Relaxed structures: SnSi9

In SnSi9, every Sn atom was replaced by C, Ge or Pb. Each began in the structure of SnSi9, and the atoms and the lattice relaxed within its symmetry.

GeSi9 (R3m), held on the lattice of SnSi9, relaxed in PBE:
{"group": "R3m", "cell": {"a": 3.943, "c": 48.531}, "sites": [["Ge", "3a", 0, 0, 0.85], ["Si", "3a", 0, 0, 0.0498], ["Si", "3a", 0, 0, 0.0995], ["Si", "3a", 0, 0, 0.2507], ["Si", "3a", 0, 0, 0.3004], ["Si", "3a", 0, 0, 0.4494], ["Si", "3a", 0, 0, 0.499], ["Si", "3a", 0, 0, 0.6503], ["Si", "3a", 0, 0, 0.7], ["Si", "3a", 0, 0, 0.9009]]}
